Relaxed structures from a DFT study of Er on Zr's site in HfZrO4 (Cmmm)

They can include metastable forms and reference structures, such as a clean host or a free molecule. Learned potentials proposed many of the starting structures, and made any amorphous part.

A periodic cell (ErHf12O48Zr11, charge -1), relaxed in r2SCAN:
72
Lattice="6.855 -6.8707 0 -6.855 -6.8707 0 0 0 -9.7154" pbc="T T T"
Hf -3.424 -10.303 -9.71
Hf 3.431 -10.295 -9.71
O 0.019 -12.415 -8.098
Zr 0.005 -10.303 -8.097
O -3.415 -9.057 -8.094
O 3.432 -8.958 -8.096
O -0.01 -8.191 -8.095
Er -3.434 -6.867 -8.097
Zr 3.425 -6.867 -8.098
O -0.004 -5.544 -8.098
O 3.427 -4.776 -8.098
O -3.428 -4.673 -8.098
Zr 0.005 -3.432 -8.097
O 0.013 -1.32 -8.095
Hf -3.423 -10.306 -6.485
O -1.339 -10.314 -6.477
O 1.347 -10.293 -6.476
Hf 3.432 -10.297 -6.484
Hf -6.845 -6.867 -6.47
Hf -0.011 -6.867 -6.47
O 2.084 -6.867 -6.476
O 4.773 -6.863 -6.477
O -1.339 -3.426 -6.477
O 1.348 -3.436 -6.476
O -4.817 -6.87 -6.372
O -2.037 -6.863 -6.377
Zr 0.004 -10.303 -4.857
O -3.421 -8.994 -4.856
O 0.029 -8.196 -4.85
Zr -3.424 -6.866 -4.856
Zr 3.43 -6.865 -4.86
O 0.033 -5.537 -4.85
O -3.426 -4.74 -4.856
Zr 0.002 -3.431 -4.857
O -0.026 -12.408 -4.85
O 3.431 -8.972 -4.847
O 3.429 -4.76 -4.849
O -0.031 -1.325 -4.849
Hf 0.001 -13.736 -3.239
Hf -3.423 -10.303 -3.237
O -1.341 -10.292 -3.239
O 1.348 -10.316 -3.238
O -4.789 -6.868 -3.237
O -2.062 -6.864 -3.238
Hf 0.004 -6.866 -3.239
O 2.086 -6.867 -3.239
O 4.773 -6.864 -3.239
Hf -3.424 -3.432 -3.238
O -1.342 -3.446 -3.238
O 1.349 -3.417 -3.239
O -0.026 -12.409 -1.626
Zr 0.002 -10.303 -1.621
O -3.42 -8.992 -1.623
O 3.432 -8.97 -1.631
O 0.029 -8.197 -1.629
Zr -3.425 -6.866 -1.62
Zr 3.431 -6.866 -1.618
O 0.032 -5.538 -1.626
O 3.429 -4.761 -1.625
O -3.426 -4.741 -1.619
Zr 0.003 -3.433 -1.621
O -0.031 -1.326 -1.629
O -4.817 -6.881 -0.105
O -2.036 -6.866 -0.099
O -1.339 -10.311 -0.001
O 1.347 -10.293 -0.002
Hf -6.844 -6.871 -0.009
Hf -0.011 -6.869 -0.008
O 2.084 -6.871 -0.002
O 4.773 -6.867 -0.001
O -1.339 -3.425 -0.001
O 1.346 -3.432 -0.001

A periodic cell (ErHf12O48Zr11, charge +1), relaxed in r2SCAN:
72
Lattice="6.855 -6.8707 0 -6.855 -6.8707 0 0 0 -9.7154" pbc="T T T"
O -1.406 -10.263 -9.695
O 1.317 -10.244 -9.706
Hf 3.396 -10.201 -9.709
O 4.785 -6.855 -9.714
O 2.129 -6.81 -9.696
Hf -0.074 -0.077 -9.691
O -4.674 -7.36 -9.61
O -4.045 -8.502 -8.858
O 0.067 -12.438 -8.128
Zr -0.02 -10.316 -8.097
O 3.422 -8.883 -8.072
O 0.006 -8.193 -8.092
Zr 3.455 -6.81 -8.068
O -0.08 -5.572 -8.065
O -3.483 -4.597 -8.113
O 3.425 -4.608 -8.1
Zr -0.022 -3.46 -8.105
O -0.036 -1.347 -8.064
Er -3.141 -6.656 -8.023
O -1.407 -10.267 -6.491
O 1.315 -10.283 -6.471
Hf 3.397 -10.258 -6.47
Hf -6.766 -6.872 -6.465
O 2.148 -6.812 -6.454
O 4.815 -6.799 -6.475
O -1.37 -3.439 -6.473
O 1.352 -3.426 -6.49
O -4.734 -6.877 -6.448
Hf 0.066 -6.895 -6.443
O -1.972 -6.939 -6.281
Hf 3.393 -3.612 -6.302
O -3.454 -9.023 -4.874
Zr -3.458 -6.881 -4.859
O -3.455 -4.757 -4.88
Zr -0.033 -3.439 -4.857
O 0.02 -12.417 -4.847
Zr -0.017 -10.311 -4.845
O 3.428 -8.995 -4.812
O 0.084 -8.215 -4.832
Zr 3.523 -6.95 -4.838
O 0.066 -5.544 -4.849
O 3.426 -4.807 -4.796
O 0 -1.318 -4.835
O 2.134 -6.866 -3.253
O -1.384 -3.492 -3.251
Hf -3.459 -10.265 -3.213
O -1.365 -10.326 -3.226
O 1.321 -10.339 -3.227
Hf -6.805 -6.864 -3.21
O -4.742 -6.872 -3.202
O -2.032 -6.878 -3.247
Hf 0.066 -6.872 -3.243
O 4.815 -6.831 -3.202
Hf -3.465 -3.508 -3.225
O 1.323 -3.419 -3.239
O -3.413 -8.972 -1.68
O 3.421 -8.966 -1.664
Zr -3.283 -6.866 -1.671
Zr -0.022 -10.307 -1.607
O 0.068 -8.206 -1.624
Zr 3.419 -6.885 -1.635
O 0.042 -5.561 -1.642
O 3.4 -4.747 -1.641
Zr -0.046 -3.467 -1.631
O -0.018 -1.342 -1.622
O 0.112 -12.446 -1.529
O -3.493 -4.766 -1.55
O -1.97 -6.826 -0.131
Hf 3.36 -3.466 -0.097
Hf 0.053 -6.878 -0.006
O 1.283 -3.577 -0.03
O -1.381 -3.402 0.001

A periodic cell (ErHf24O96Zr23, charge -1), relaxed in r2SCAN:
144
Lattice="-13.71 0 0 -6.855 -6.8707 9.7154 -6.855 6.8707 9.7154" pbc="T T T"
O -4.768 0 0
O -2.088 0 0.001
Er -10.285 0 1.619
Zr -3.429 0 1.619
O -15.798 0 3.237
Hf -13.699 0 3.247
Hf -6.868 0 3.248
O -4.768 0 3.238
O -11.672 -0.001 3.348
O -8.894 0.002 3.346
Zr -13.714 -3.433 4.859
Zr -6.851 -3.433 4.859
O -10.282 -2.126 4.864
O -3.428 -2.113 4.854
O -13.739 -1.328 4.872
O -6.828 -1.328 4.872
Zr -10.282 0 4.861
Zr -3.428 0 4.852
O -13.738 1.328 4.872
O -6.828 1.328 4.872
O -10.283 2.126 4.864
O -3.427 2.112 4.854
Zr -13.714 3.433 4.859
Zr -6.851 3.433 4.859
Hf -17.137 -3.434 6.48
O -15.056 -3.44 6.48
O -12.364 -3.431 6.474
Hf -10.282 -3.437 6.474
O -8.201 -3.431 6.474
O -5.509 -3.44 6.48
O -15.793 0 6.476
Hf -13.712 0 6.482
O -11.638 0 6.507
O -8.928 0 6.507
Hf -6.853 0 6.482
O -4.772 0 6.476
Hf -17.137 3.434 6.48
O -15.056 3.439 6.48
O -12.364 3.43 6.474
Hf -10.282 3.437 6.474
O -8.201 3.43 6.474
O -5.509 3.44 6.48
O -13.683 -5.543 8.082
O -6.883 -5.543 8.082
O -10.283 -4.759 8.1
O -17.138 -4.745 8.09
Zr -13.706 -3.438 8.095
Zr -6.859 -3.438 8.095
O -17.137 -2.102 8.082
O -10.283 -2.114 8.1
O -13.713 -1.325 8.101
O -6.852 -1.325 8.101
Zr -17.138 0 8.091
Zr -10.283 0 8.102
O -13.713 1.325 8.101
O -6.852 1.325 8.101
O -17.138 2.103 8.083
O -10.283 2.114 8.1
Zr -13.706 3.438 8.095
Zr -6.859 3.438 8.095
O -17.136 4.744 8.089
O -10.283 4.758 8.099
O -13.683 5.543 8.082
O -6.884 5.543 8.081
O -19.225 -3.426 9.71
Hf -17.137 -3.429 9.722
O -15.05 -3.427 9.71
O -12.363 -3.436 9.719
Hf -10.282 -3.436 9.714
O -8.202 -3.436 9.719
Hf -20.563 0 9.716
O -18.485 0 9.712
O -15.79 -0.001 9.712
Hf -13.713 0 9.716
O -11.632 0 9.723
O -8.933 0 9.723
O -19.225 3.429 9.71
Hf -17.138 3.43 9.722
O -15.05 3.427 9.709
O -12.363 3.436 9.719
Hf -10.283 3.436 9.714
O -8.202 3.436 9.719
O -20.549 -5.548 11.334
O -13.723 -5.548 11.335
O -10.283 -4.756 11.334
O -17.138 -4.676 11.334
Zr -20.559 -3.44 11.335
Zr -13.715 -3.44 11.334
O -17.137 -2.086 11.335
O -10.283 -2.113 11.335
O -20.562 -1.324 11.335
O -13.713 -1.324 11.334
Zr -17.138 0 11.335
Zr -10.283 0 11.335
O -20.562 1.323 11.334
O -13.713 1.323 11.334
O -17.138 2.086 11.334
O -10.283 2.112 11.334
Zr -20.56 3.439 11.334
Zr -13.716 3.439 11.334
O -17.136 4.676 11.335
O -10.283 4.756 11.335
O -20.552 5.548 11.335
O -13.725 5.548 11.335
Hf -17.137 -3.43 12.947
O -22.643 0 12.947
O -11.632 0 12.947
Hf -17.138 3.43 12.947
O -21.912 -3.437 12.95
O -19.224 -3.427 12.96
O -15.05 -3.428 12.959
O -12.363 -3.436 12.951
Hf -10.282 -3.436 12.954
Hf -20.563 0 12.953
O -18.485 0 12.957
O -15.79 0 12.957
Hf -13.713 0 12.953
O -21.912 3.436 12.95
O -19.225 3.428 12.959
O -15.05 3.426 12.96
O -12.363 3.436 12.95
Hf -10.283 3.436 12.955
O -17.137 -2.103 14.586
O -10.282 -2.114 14.569
O -20.562 -1.325 14.568
O -13.713 -1.325 14.568
Zr -17.137 0 14.578
Zr -10.283 0 14.568
O -20.562 1.325 14.568
O -13.713 1.324 14.568
O -17.138 2.103 14.586
O -10.283 2.114 14.57
O -22.638 0 16.162
Hf -20.563 0 16.187
O -18.482 0 16.193
O -15.793 0 16.193
Hf -13.712 0 16.187
O -11.638 0 16.162
Zr -23.992 0 17.809
Zr -17.138 0 17.817
O -25.382 -0.003 19.322
O -22.603 0.001 19.323
Hf -27.409 -0.001 19.422
Hf -20.578 0 19.422

A periodic cell (ErHf24O96Zr23, charge +1), relaxed in r2SCAN:
144
Lattice="-13.71 0 0 -6.855 -6.8707 9.7154 -6.855 6.8707 9.7154" pbc="T T T"
O -4.738 0.001 0.017
Zr -3.398 -0.021 1.65
Er -10.011 0.204 1.692
O -15.754 -0.005 3.239
Hf -13.627 -0.014 3.243
O -4.737 -0.02 3.238
O -11.591 -0.026 3.282
Hf -6.806 -0.016 3.266
O -8.842 -0.08 3.427
O -10.301 2.116 4.835
O -3.429 2.095 4.82
Zr -6.857 3.42 4.848
Zr -13.734 -3.43 4.861
Zr -6.859 -3.435 4.864
O -10.302 -2.157 4.887
O -17.132 -2.132 4.867
O -13.706 -1.327 4.872
O -6.793 -1.346 4.88
Zr -17.097 -0.019 4.858
Zr -10.306 -0.011 4.88
O -13.686 1.317 4.856
O -6.817 1.315 4.869
Zr -13.715 3.425 4.856
Hf -17.159 3.433 6.404
O -8.229 3.407 6.445
Hf -17.147 -3.468 6.476
O -15.063 -3.464 6.486
O -8.202 -3.455 6.501
O -5.514 -3.461 6.471
O -12.362 -3.425 6.477
O -15.779 0.012 6.482
Hf -13.703 0.008 6.486
O -11.628 -0.008 6.519
O -8.93 -0.028 6.505
Hf -6.848 -0.017 6.481
O -4.757 0.006 6.471
O -15.068 3.427 6.458
O -12.38 3.425 6.487
Hf -10.305 3.394 6.484
O -5.53 3.43 6.471
Hf -10.286 -3.4 6.57
O -17.157 2.119 8.038
O -17.119 4.755 7.982
O -13.643 -5.541 8.074
O -17.193 -4.769 8.142
O -10.284 -4.769 8.12
Zr -6.837 -3.458 8.108
Zr -13.699 -3.434 8.098
O -17.136 -2.095 8.057
O -10.285 -2.113 8.144
O -13.715 -1.317 8.105
O -6.826 -1.347 8.105
Zr -17.14 -0.008 8.079
Zr -10.268 0.01 8.11
O -13.724 1.336 8.106
O -6.885 1.294 8.09
O -10.287 2.109 8.109
Zr -13.745 3.448 8.091
Zr -6.912 3.397 8.075
O -10.29 4.749 8.091
O -6.867 5.517 8.084
O -13.672 5.553 8.076
O -6.724 -5.598 8.166
Hf -17.205 3.409 9.569
O -12.367 -3.455 9.732
Hf -10.281 -3.456 9.748
O -8.194 -3.472 9.717
O -19.213 -3.384 9.718
O -15.062 -3.417 9.701
Hf -17.14 -3.341 9.713
Hf -20.558 -0.02 9.716
Hf -13.707 0.007 9.718
O -11.63 0.007 9.725
O -8.924 -0.007 9.725
O -18.473 0.052 9.714
O -15.799 0.057 9.714
O -19.278 3.296 9.657
O -12.399 3.441 9.718
Hf -10.311 3.439 9.724
O -8.228 3.442 9.724
O -15.121 3.506 9.726
O -8.918 6.836 9.714
Hf -6.926 6.784 9.733
O -18.385 6.375 9.801
O -17.76 5.242 10.556
O -20.473 -5.586 11.296
O -10.271 -4.781 11.335
O -17.169 -4.602 11.316
Zr -20.554 -3.455 11.334
Zr -13.728 -3.431 11.334
O -10.279 -2.118 11.333
O -17.132 -2.008 11.344
O -20.544 -1.336 11.338
O -13.728 -1.317 11.339
Zr -10.272 0.001 11.323
Zr -17.137 0.081 11.327
O -20.564 1.304 11.341
O -13.731 1.336 11.339
O -10.295 2.109 11.333
O -17.148 2.294 11.329
Zr -20.568 3.402 11.319
Zr -13.742 3.442 11.33
O -10.292 4.75 11.342
O -13.731 5.557 11.331
O -13.788 -5.561 11.353
O -20.586 5.511 11.354
O -21.907 -3.459 12.941
O -12.37 -3.45 12.936
Hf -10.283 -3.451 12.933
O -22.636 -0.001 12.948
O -11.629 0.007 12.939
O -21.914 3.41 12.95
O -12.389 3.429 12.948
O -15.118 3.499 12.948
O -19.22 -3.416 12.958
Hf -17.151 -3.38 12.953
O -15.071 -3.422 12.956
Hf -20.554 -0.013 12.954
Hf -13.705 0.004 12.956
O -18.457 0.07 12.968
O -15.79 0.073 12.953
Hf -10.293 3.425 12.953
O -19.202 3.461 12.952
Hf -17.167 3.268 13.159
O -10.289 -2.115 14.532
Zr -10.295 -0.004 14.536
O -17.142 -2.11 14.599
O -20.538 -1.327 14.57
O -13.709 -1.321 14.574
Zr -17.093 -0.068 14.587
O -20.54 1.327 14.565
O -13.71 1.322 14.579
O -10.29 2.101 14.568
O -17.134 2.071 14.669
O -22.61 0.007 16.151
Hf -20.512 0.008 16.177
O -18.451 -0.011 16.185
O -15.763 0.011 16.215
Hf -13.667 -0.011 16.201
O -11.598 -0.003 16.178
Zr -23.86 -0.01 17.738
Zr -17.142 -0.017 17.808
O -22.55 0.048 19.284
Hf -20.518 0.006 19.417

A periodic cell (ErHf12O48Zr11, charge +1), relaxed in HSE06:
72
Lattice="6.855 -6.8707 0 -6.855 -6.8707 0 0 0 -9.7154" pbc="T T T"
O -1.394 -10.264 -9.695
O 1.302 -10.244 -9.706
Hf 3.394 -10.197 -9.708
Hf 6.776 -6.946 -9.692
O 2.147 -6.812 -9.697
O 4.775 -6.85 -9.714
O -4.666 -7.377 -9.611
O -4.064 -8.493 -8.859
O 0.068 -12.433 -8.125
Zr -0.021 -10.317 -8.097
O 3.422 -8.87 -8.074
O -0.002 -8.2 -8.091
Zr 3.458 -6.813 -8.068
O -0.089 -5.567 -8.067
O -3.487 -4.586 -8.109
O 3.427 -4.614 -8.104
Zr -0.028 -3.459 -8.106
O -0.048 -1.354 -8.065
Er -3.13 -6.654 -8.021
O -1.399 -10.263 -6.494
O 1.301 -10.282 -6.471
Hf 3.395 -10.247 -6.468
Hf -6.769 -6.875 -6.461
O 2.16 -6.811 -6.46
O 4.8 -6.8 -6.473
O -1.358 -3.441 -6.47
O 1.34 -3.425 -6.495
O -4.732 -6.88 -6.418
Hf 0.069 -6.896 -6.442
O -1.973 -6.942 -6.256
Hf 3.392 -3.611 -6.311
O -3.456 -9.018 -4.878
Zr -3.458 -6.882 -4.851
O -3.454 -4.76 -4.881
Zr -0.03 -3.439 -4.856
O 0.014 -12.41 -4.846
Zr -0.017 -10.31 -4.845
O 3.429 -8.981 -4.81
O 0.095 -8.222 -4.83
Zr 3.52 -6.945 -4.839
O 0.072 -5.536 -4.849
O 3.428 -4.808 -4.809
O -0.007 -1.326 -4.833
Hf -3.457 -10.267 -3.22
O -1.351 -10.325 -3.229
O 1.31 -10.341 -3.228
Hf -6.805 -6.864 -3.211
O -4.73 -6.873 -3.199
O -2.046 -6.878 -3.237
Hf 0.064 -6.871 -3.243
O 2.146 -6.864 -3.249
O 4.801 -6.835 -3.206
Hf -3.463 -3.509 -3.224
O -1.369 -3.493 -3.249
O 1.314 -3.42 -3.24
O -3.404 -8.973 -1.685
O 3.42 -8.957 -1.662
Zr -3.283 -6.872 -1.67
Zr -0.021 -10.308 -1.608
O 0.076 -8.215 -1.628
Zr 3.422 -6.883 -1.638
O 0.049 -5.554 -1.642
O 3.403 -4.754 -1.642
Zr -0.042 -3.468 -1.63
O -0.02 -1.35 -1.619
O 0.104 -12.44 -1.533
O -3.493 -4.775 -1.548
O -1.967 -6.835 -0.153
Hf 3.359 -3.469 -0.102
Hf 0.063 -6.881 -0.009
O 1.271 -3.577 -0.027
O -1.37 -3.403 -0.002

A periodic cell (ErHf12O48Zr11, charge -1), relaxed in HSE06:
72
Lattice="6.855 -6.8707 0 -6.855 -6.8707 0 0 0 -9.7154" pbc="T T T"
Hf 3.431 -10.285 -9.712
O 0.017 -12.41 -8.097
Zr 0.004 -10.303 -8.096
O -3.42 -9.083 -8.095
O 3.432 -8.944 -8.095
O -0.009 -8.197 -8.096
Er -3.43 -6.867 -8.095
Zr 3.426 -6.864 -8.096
O -0.005 -5.538 -8.097
O 3.427 -4.786 -8.097
O -3.427 -4.651 -8.097
Zr 0.004 -3.432 -8.097
O 0.012 -1.325 -8.096
O -1.326 -10.316 -6.475
O 1.333 -10.291 -6.474
Hf 3.431 -10.287 -6.48
Hf -6.85 -6.867 -6.466
Hf -0.003 -6.867 -6.466
O 2.101 -6.868 -6.474
O 4.758 -6.865 -6.475
O -1.326 -3.423 -6.475
O 1.332 -3.44 -6.475
Hf 3.431 -3.447 -6.477
O -2.031 -6.864 -6.35
O -4.821 -6.869 -6.347
Zr 0.003 -10.303 -4.855
O -3.422 -8.989 -4.856
Zr -3.425 -6.867 -4.854
Zr 3.43 -6.867 -4.857
O -3.425 -4.745 -4.857
Zr 0.004 -3.431 -4.855
O -0.032 -12.4 -4.848
O 3.432 -8.962 -4.845
O 0.036 -8.204 -4.848
O 0.038 -5.529 -4.848
O 3.429 -4.774 -4.844
O -0.036 -1.334 -4.848
Hf 0.001 -13.738 -3.239
Hf -3.425 -10.304 -3.242
O -1.331 -10.29 -3.239
O 1.337 -10.317 -3.239
Hf 3.43 -10.3 -3.24
O -4.777 -6.867 -3.239
O -2.072 -6.865 -3.24
Hf 0.006 -6.866 -3.239
O 2.098 -6.867 -3.238
O 4.761 -6.864 -3.239
O -1.331 -3.448 -3.239
O 1.337 -3.416 -3.238
O -0.032 -12.4 -1.629
Zr 0.003 -10.302 -1.622
O -3.421 -8.99 -1.623
O 3.431 -8.962 -1.634
O 0.035 -8.204 -1.63
Zr -3.424 -6.866 -1.625
Zr 3.43 -6.867 -1.621
O 0.038 -5.529 -1.629
O 3.429 -4.771 -1.633
O -3.426 -4.744 -1.62
Zr 0.003 -3.431 -1.622
O -0.036 -1.333 -1.631
O -4.821 -6.874 -0.131
O -2.032 -6.866 -0.127
O -1.326 -10.313 -0.002
O 1.333 -10.29 -0.003
Hf -6.851 -6.869 -0.012
Hf -0.004 -6.868 -0.011
O 2.1 -6.869 -0.004
O 4.757 -6.866 -0.002
O -1.326 -3.422 -0.002
O 1.333 -3.437 -0.003
Hf 3.432 -3.445 0.001

A periodic cell (ErHf12O48Zr11, net moment 1 μB), relaxed in HSE06:
72
Lattice="6.855 -6.8707 0 -6.855 -6.8707 0 0 0 -9.7154" pbc="T T T"
Hf 3.437 -10.274 -9.705
Hf 3.437 -3.46 -9.705
O 0.021 -12.414 -8.094
Zr 0.005 -10.309 -8.096
O -3.395 -9.06 -8.109
O 3.438 -8.943 -8.09
O -0.017 -8.191 -8.118
Er -3.546 -6.867 -8.067
Zr 3.484 -6.867 -8.069
O -0.017 -5.543 -8.119
O 3.438 -4.791 -8.09
O -3.395 -4.674 -8.109
Zr 0.005 -3.425 -8.096
O 0.021 -1.32 -8.094
Hf -3.411 -10.31 -6.482
O -1.317 -10.309 -6.472
O 1.343 -10.295 -6.481
Hf -0.022 -6.867 -6.473
O 2.088 -6.867 -6.495
Hf 6.841 -6.867 -6.456
Hf -3.411 -3.424 -6.482
O -1.317 -3.425 -6.472
O 1.343 -3.439 -6.481
O -2.055 -6.867 -6.395
O 4.748 -6.867 -6.445
O -4.833 -6.867 -6.328
Zr 0.019 -10.3 -4.854
O -3.417 -8.984 -4.859
Zr -3.39 -6.867 -4.878
Zr 3.364 -6.867 -4.857
O -3.418 -4.75 -4.859
Zr 0.019 -3.434 -4.854
O -0.044 -12.397 -4.848
O 3.424 -8.968 -4.84
O 0.026 -8.195 -4.847
O 0.026 -5.54 -4.847
O 3.424 -4.766 -4.84
O -0.044 -1.337 -4.848
O -4.807 -6.867 -3.282
O 4.741 -6.867 -3.263
Hf 6.806 -6.867 -3.253
Hf -3.411 -10.3 -3.242
O -1.322 -10.279 -3.239
O 1.348 -10.325 -3.226
O -2.105 -6.867 -3.227
Hf -0.027 -6.867 -3.228
O 2.078 -6.867 -3.215
O -1.322 -3.455 -3.239
Hf -3.411 -3.434 -3.242
O 1.348 -3.409 -3.226
Zr -3.568 -6.867 -1.714
O -0.036 -12.405 -1.637
Zr 0.002 -10.31 -1.617
O -3.39 -8.957 -1.592
O 3.437 -8.965 -1.636
O 0.014 -8.196 -1.598
Zr 3.467 -6.867 -1.643
O 0.014 -5.538 -1.598
O -3.39 -4.777 -1.591
O 3.437 -4.769 -1.636
Zr 0.002 -3.424 -1.617
O -0.037 -1.329 -1.637
O -4.831 -6.867 -0.137
O -2.017 -6.867 -0.131
O -1.322 -10.332 0.001
O 1.342 -10.289 -0.002
Hf 0.166 -6.867 0
O 2.156 -6.867 0
O 4.767 -6.867 -0.005
Hf 6.844 -6.867 -0.013
O -1.322 -3.402 0.001
O 1.342 -3.445 -0.002

A periodic cell (ErHf12O48Zr11, charge +1), relaxed in DD-RSH-CAM:
72
Lattice="6.855 -6.8707 0 -6.855 -6.8707 0 0 0 -9.7154" pbc="T T T"
O -1.387 -10.264 -9.695
O 1.301 -10.251 -9.704
Hf 3.4 -10.197 -9.712
O 4.769 -6.854 -9.712
Hf 6.769 -6.948 -9.69
O 2.147 -6.819 -9.697
O -1.361 -3.403 -9.713
O -4.656 -7.376 -9.624
O -4.064 -8.473 -8.881
O 0.066 -12.435 -8.125
Zr -0.022 -10.316 -8.096
O 3.424 -8.872 -8.074
O -0.01 -8.198 -8.088
Zr 3.453 -6.82 -8.068
O -0.089 -5.569 -8.069
O -3.474 -4.581 -8.108
O 3.425 -4.606 -8.102
Zr -0.024 -3.458 -8.1
O -0.042 -1.354 -8.067
Er -3.142 -6.65 -8.026
O -1.389 -10.275 -6.489
O 1.301 -10.283 -6.474
Hf 3.4 -10.246 -6.463
Hf -6.775 -6.875 -6.462
O 2.16 -6.816 -6.461
O 4.787 -6.807 -6.47
O -1.35 -3.439 -6.47
O 1.341 -3.43 -6.491
O -4.736 -6.874 -6.414
Hf 0.061 -6.894 -6.439
O -1.984 -6.932 -6.269
Hf 3.397 -3.617 -6.306
O -3.451 -9.022 -4.876
Zr -3.459 -6.881 -4.861
O -3.452 -4.755 -4.878
Zr -0.028 -3.439 -4.854
O 0.009 -12.414 -4.845
Zr -0.01 -10.312 -4.843
O 3.428 -8.982 -4.812
O 0.089 -8.22 -4.831
Zr 3.513 -6.948 -4.833
O 0.07 -5.538 -4.846
O 3.429 -4.813 -4.803
O -0.006 -1.324 -4.836
Hf -3.451 -10.267 -3.22
O -1.342 -10.324 -3.229
O 1.309 -10.344 -3.225
Hf -6.808 -6.867 -3.212
O -4.726 -6.872 -3.205
O -2.053 -6.878 -3.238
Hf 0.064 -6.873 -3.243
O 2.147 -6.865 -3.244
O 4.793 -6.842 -3.206
Hf -3.458 -3.506 -3.224
O -1.361 -3.489 -3.249
O 1.313 -3.419 -3.238
O -3.396 -8.976 -1.688
O 3.419 -8.958 -1.659
Zr -3.28 -6.873 -1.671
Zr -0.019 -10.306 -1.606
O 0.071 -8.213 -1.627
Zr 3.421 -6.885 -1.639
O 0.05 -5.556 -1.642
O -3.483 -4.769 -1.552
O 3.4 -4.751 -1.636
Zr -0.039 -3.469 -1.629
O -0.02 -1.347 -1.617
O 0.089 -12.444 -1.538
O -1.974 -6.828 -0.151
Hf 3.36 -3.465 -0.102
Hf 0.059 -6.882 -0.009
O 1.27 -3.566 -0.027

A periodic cell (ErHf12O48Zr11, charge -1), relaxed in DD-RSH-CAM:
72
Lattice="6.855 -6.8707 0 -6.855 -6.8707 0 0 0 -9.7154" pbc="T T T"
Hf 3.43 -10.283 -9.711
Hf 3.431 -3.449 -9.71
O 0.022 -12.411 -8.097
Zr 0.003 -10.302 -8.097
O -3.422 -9.082 -8.096
O 3.431 -8.943 -8.096
O -0.015 -8.194 -8.096
Er -3.428 -6.866 -8.097
Zr 3.428 -6.867 -8.097
O -0.012 -5.54 -8.097
O 3.428 -4.792 -8.098
O -3.426 -4.65 -8.097
Zr 0.004 -3.432 -8.096
O 0.018 -1.323 -8.096
O -1.322 -10.315 -6.476
O 1.328 -10.291 -6.476
Hf 3.431 -10.284 -6.483
Hf -6.849 -6.867 -6.467
Hf -0.003 -6.867 -6.466
O 2.105 -6.868 -6.473
O 4.754 -6.865 -6.474
O -1.322 -3.422 -6.476
O 1.328 -3.441 -6.476
Hf 3.431 -3.45 -6.486
O -4.815 -6.869 -6.344
O -2.036 -6.865 -6.346
Zr 0.003 -10.303 -4.856
O -3.423 -8.995 -4.861
Zr -3.424 -6.867 -4.851
Zr 3.43 -6.866 -4.857
O -3.426 -4.74 -4.861
Zr 0.002 -3.432 -4.857
O -0.032 -12.403 -4.848
O 3.431 -8.964 -4.843
O 0.037 -8.202 -4.848
O 0.039 -5.532 -4.848
O 3.429 -4.768 -4.844
O -0.034 -1.331 -4.848
Hf 0.001 -13.737 -3.238
Hf -3.424 -10.3 -3.237
O -1.325 -10.288 -3.239
O 1.331 -10.317 -3.239
O -4.772 -6.868 -3.238
O -2.078 -6.866 -3.238
Hf 0.005 -6.866 -3.238
O 2.103 -6.867 -3.239
O 4.756 -6.865 -3.239
Hf -3.424 -3.434 -3.238
O -1.325 -3.448 -3.239
O 1.331 -3.415 -3.239
O -0.032 -12.403 -1.629
Zr 0.003 -10.303 -1.621
O -3.423 -8.993 -1.617
O 3.431 -8.964 -1.634
O 0.037 -8.202 -1.63
Zr -3.425 -6.866 -1.626
Zr 3.43 -6.867 -1.62
O 0.039 -5.532 -1.629
O 3.429 -4.77 -1.632
O -3.425 -4.74 -1.616
Zr 0.002 -3.432 -1.621
O -0.035 -1.331 -1.63
O -4.816 -6.87 -0.134
O -2.035 -6.866 -0.132
O -1.322 -10.314 -0.001
O 1.328 -10.29 -0.002
Hf -6.849 -6.868 -0.011
Hf -0.003 -6.867 -0.012
O 2.105 -6.869 -0.004
O 4.754 -6.867 -0.003
O -1.322 -3.421 -0.001
O 1.328 -3.439 -0.001

A periodic cell (ErHf12O48Zr11, net moment 1 μB), relaxed in DD-RSH-CAM:
72
Lattice="6.855 -6.8707 0 -6.855 -6.8707 0 0 0 -9.7154" pbc="T T T"
O -1.318 -10.326 -9.714
Hf 3.434 -10.271 -9.708
Hf 3.434 -3.463 -9.708
O -1.318 -3.408 -9.714
O 0.027 -12.417 -8.094
Zr 0.007 -10.308 -8.094
O -3.401 -9.065 -8.109
O 3.44 -8.945 -8.091
O -0.011 -8.188 -8.117
Er -3.558 -6.867 -8.06
Zr 3.486 -6.867 -8.071
O -0.011 -5.546 -8.117
O 3.44 -4.79 -8.091
O -3.401 -4.669 -8.11
Zr 0.007 -3.426 -8.094
O 0.027 -1.317 -8.093
Hf -3.414 -10.313 -6.479
O -1.314 -10.309 -6.474
O 1.338 -10.294 -6.479
Hf -0.019 -6.867 -6.47
O 2.096 -6.867 -6.495
Hf 6.844 -6.867 -6.454
Hf -3.414 -3.422 -6.479
O -1.314 -3.426 -6.474
O 1.337 -3.44 -6.479
O -2.057 -6.867 -6.396
O 4.745 -6.867 -6.448
O -4.829 -6.867 -6.323
Zr 0.017 -10.301 -4.855
O -3.414 -8.987 -4.859
Zr -3.385 -6.867 -4.879
Zr 3.361 -6.867 -4.857
O -3.414 -4.747 -4.859
Zr 0.017 -3.433 -4.855
O -0.047 -12.4 -4.848
O 3.424 -8.968 -4.839
O 0.025 -8.194 -4.846
O 0.025 -5.54 -4.846
O 3.424 -4.766 -4.839
O -0.047 -1.334 -4.848
O -4.803 -6.867 -3.282
O 4.736 -6.867 -3.26
Hf 6.805 -6.867 -3.255
Hf -3.414 -10.298 -3.243
O -1.319 -10.277 -3.238
O 1.341 -10.324 -3.229
O -2.106 -6.867 -3.229
Hf -0.022 -6.867 -3.228
O 2.087 -6.867 -3.214
O -1.319 -3.457 -3.238
Hf -3.414 -3.435 -3.243
O 1.341 -3.41 -3.229
Zr -3.575 -6.867 -1.725
O -0.036 -12.409 -1.636
Zr 0.003 -10.309 -1.619
O -3.397 -8.96 -1.593
O 3.44 -8.966 -1.638
O 0.018 -8.193 -1.599
Zr 3.469 -6.867 -1.64
O 0.018 -5.541 -1.599
O -3.397 -4.774 -1.593
O 3.44 -4.768 -1.638
Zr 0.003 -3.424 -1.619
O -0.036 -1.325 -1.636
O -4.825 -6.867 -0.14
O -2.024 -6.867 -0.125
O 1.335 -10.289 -0.002
Hf 0.177 -6.867 0
O 2.158 -6.867 0.001
O 4.767 -6.867 -0.004
Hf 6.843 -6.867 -0.012
O 1.334 -3.445 -0.002
